Relaxed structures: ZnSiN2

A uniaxial stress strained ZnSiN2 along [0001]. Positive strain is tensile. Indices refer to the conventional cell of the ordered crystal (P3m1). The atoms and the rest of the lattice relaxed, so that the only stress is the imposed one.

ZnSiN2 (P3m1), -1% uniaxial strain along [0001], relaxed in PBE (GPAW):
{"group": "P3m1", "cell": {"a": 3.082, "c": 5.213}, "sites": [["N", "1a", 0, 0, 0.6604], ["N", "1c", "2/3", "1/3", 0.1043], ["Si", "1a", 0, 0, 0.979], ["Zn", "1c", "2/3", "1/3", 0.5063]]}

ZnSiN2 (P3m1), +1% uniaxial strain along [0001], relaxed in PBE (GPAW):
{"group": "P3m1", "cell": {"a": 3.071, "c": 5.318}, "sites": [["N", "1a", 0, 0, 0.6635], ["N", "1c", "2/3", "1/3", 0.1034], ["Si", "1a", 0, 0, 0.9769], ["Zn", "1c", "2/3", "1/3", 0.5062]]}

ZnSiN2 (P3m1), +2% uniaxial strain along [0001], relaxed in PBE (GPAW):
{"group": "P3m1", "cell": {"a": 3.066, "c": 5.371}, "sites": [["N", "1a", 0, 0, 0.6649], ["N", "1c", "2/3", "1/3", 0.1026], ["Si", "1a", 0, 0, 0.9759], ["Zn", "1c", "2/3", "1/3", 0.5067]]}

ZnSiN2 (P3m1), +2% uniaxial strain along [0001], other dimensions held, relaxed in PBE (GPAW):
{"group": "P3m1", "cell": {"a": 3.076, "c": 5.371}, "sites": [["N", "1a", 0, 0, 0.6645], ["N", "1c", "2/3", "1/3", 0.1022], ["Si", "1a", 0, 0, 0.9758], ["Zn", "1c", "2/3", "1/3", 0.5074]]}
